Relaxed structures: CrMo2Ir6Zn3

In CrMo2Ir6Zn3, every Ir atom was replaced by Co, Pd or Pt. Each began in the structure of CrMo2Ir6Zn3, and the atoms and the lattice relaxed within its symmetry.

CrMo2Co6Zn3 (Cmmm), relaxed in PBEsol:
{"group": "Cmmm", "cell": {"a": 3.714, "b": 11.159, "c": 6.713}, "sites": [["Co", "4l", 0, 0.5, 0.2538], ["Co", "8n", 0, 0.1644, 0.2501], ["Cr", "2a", 0, 0, 0], ["Mo", "4i", 0, 0.342, 0], ["Zn", "2d", 0, 0, 0.5], ["Zn", "4j", 0, 0.3318, 0.5]]}

CrMo2Co6Zn3 (Cmmm), relaxed in HSE06:
{"group": "Cmmm", "cell": {"a": 3.727, "b": 11.187, "c": 6.704}, "sites": [["Co", "4l", 0, 0.5, 0.2554], ["Co", "8n", 0, 0.1652, 0.2468], ["Cr", "2a", 0, 0, 0], ["Mo", "4i", 0, 0.3453, 0], ["Zn", "2d", 0, 0, 0.5], ["Zn", "4j", 0, 0.3316, 0.5]]}

CrMo2Pd6Zn3 (Cmmm), spin-polarized, not the ground state, relaxed in PBEsol:
{"group": "Cmmm", "cell": {"a": 3.889, "b": 11.759, "c": 7.398}, "sites": [["Cr", "2a", 0, 0, 0], ["Mo", "4i", 0, 0.3252, 0], ["Pd", "4l", 0, 0.5, 0.2536], ["Pd", "8n", 0, 0.1652, 0.262], ["Zn", "2d", 0, 0, 0.5], ["Zn", "4j", 0, 0.334, 0.5]]}

CrMo2Pd6Zn3 (Cmmm), spin-polarized, not the ground state, relaxed in HSE06:
{"group": "Cmmm", "cell": {"a": 3.936, "b": 12.049, "c": 7.403}, "sites": [["Cr", "2a", 0, 0, 0], ["Mo", "4i", 0, 0.3167, 0], ["Pd", "4l", 0, 0.5, 0.2552], ["Pd", "8n", 0, 0.1657, 0.269], ["Zn", "2d", 0, 0, 0.5], ["Zn", "4j", 0, 0.3346, 0.5]]}

CrMo2Pt6Zn3 (Cmmm), spin-polarized, not the ground state, relaxed in PBEsol:
{"group": "Cmmm", "cell": {"a": 3.878, "b": 11.624, "c": 7.577}, "sites": [["Cr", "2a", 0, 0, 0], ["Mo", "4i", 0, 0.3331, 0], ["Pt", "4l", 0, 0.5, 0.2479], ["Pt", "8n", 0, 0.1654, 0.251], ["Zn", "2d", 0, 0, 0.5], ["Zn", "4j", 0, 0.3327, 0.5]]}

CrMo2Pt6Zn3 (Cmmm), spin-polarized, not the ground state, relaxed in HSE06:
{"group": "Cmmm", "cell": {"a": 3.939, "b": 11.917, "c": 7.494}, "sites": [["Cr", "2a", 0, 0, 0], ["Mo", "4i", 0, 0.3192, 0], ["Pt", "4l", 0, 0.5, 0.2495], ["Pt", "8n", 0, 0.165, 0.2597], ["Zn", "2d", 0, 0, 0.5], ["Zn", "4j", 0, 0.3347, 0.5]]}

CrMo2Co6Zn3 (Cmmm), held on the lattice of CrMo2Ir6Zn3, relaxed in r2SCAN:
{"group": "Cmmm", "cell": {"a": 3.948, "b": 11.849, "c": 7.147}, "sites": [["Co", "4l", 0, 0.5, 0.2431], ["Co", "8n", 0, 0.1647, 0.2333], ["Cr", "2a", 0, 0, 0], ["Mo", "4i", 0, 0.3464, 0], ["Zn", "2d", 0, 0, 0.5], ["Zn", "4j", 0, 0.3317, 0.5]]}

CrMo2Co6Zn3 (Cmmm), held on the lattice of CrMo2Ir6Zn3, relaxed in PBEsol:
{"group": "Cmmm", "cell": {"a": 3.922, "b": 11.764, "c": 7.159}, "sites": [["Co", "4l", 0, 0.5, 0.2403], ["Co", "8n", 0, 0.1644, 0.2333], ["Cr", "2a", 0, 0, 0], ["Mo", "4i", 0, 0.3446, 0], ["Zn", "2d", 0, 0, 0.5], ["Zn", "4j", 0, 0.3318, 0.5]]}

CrMo2Co6Zn3 (Cmmm), held on the lattice of CrMo2Ir6Zn3, relaxed in HSE06:
{"group": "Cmmm", "cell": {"a": 3.939, "b": 11.822, "c": 7.139}, "sites": [["Co", "4l", 0, 0.5, 0.2454], ["Co", "8n", 0, 0.1665, 0.2249], ["Cr", "2a", 0, 0, 0], ["Mo", "4i", 0, 0.3516, 0], ["Zn", "2d", 0, 0, 0.5], ["Zn", "4j", 0, 0.3321, 0.5]]}
